Relaxed structures: PuAs

Films of PuAs were cut with (001) or (110) faces. Each has the bulk's composition, and bare surfaces. The in-plane lattice was held at the bulk's, and all atoms relaxed.

PuAs (Fm-3m), spin-polarized, relaxed in PBEsol (VASP):
{"group": "Fm-3m", "cell": {"a": 5.743}, "sites": [["As", "4b", 0, 0, 0.5], ["Pu", "4a", 0, 0, 0]]}

The (001) surface of PuAs (Fm-3m), 11.5 Å film, spin-polarized, relaxed in PBEsol (VASP):
8
Lattice="4.0606 0 0 0 4.0606 0 0 0 21.6145" pbc="T T F"
As 0 0 6.441
Pu 2.03 2.03 6.581
Pu 0 0 9.345
As 2.03 2.03 9.404
As 0 0 12.211
Pu 2.03 2.03 12.269
Pu 0 0 15.034
As 2.03 2.03 15.173

The (110) surface of PuAs (Fm-3m), 12.2 Å film, spin-polarized, relaxed in PBEsol (VASP):
12
Lattice="4.0606 0 0 0 5.7426 0 0 0 23.1523" pbc="T T F"
As 2.03 0 6.532
Pu 2.03 2.871 6.593
Pu 0 0 8.494
As 0 2.871 8.529
As 2.03 0 10.55
Pu 2.03 2.871 10.578
Pu 0 0 12.574
As 0 2.871 12.602
As 2.03 0 14.624
Pu 2.03 2.871 14.658
Pu 0 0 16.559
As 0 2.871 16.62
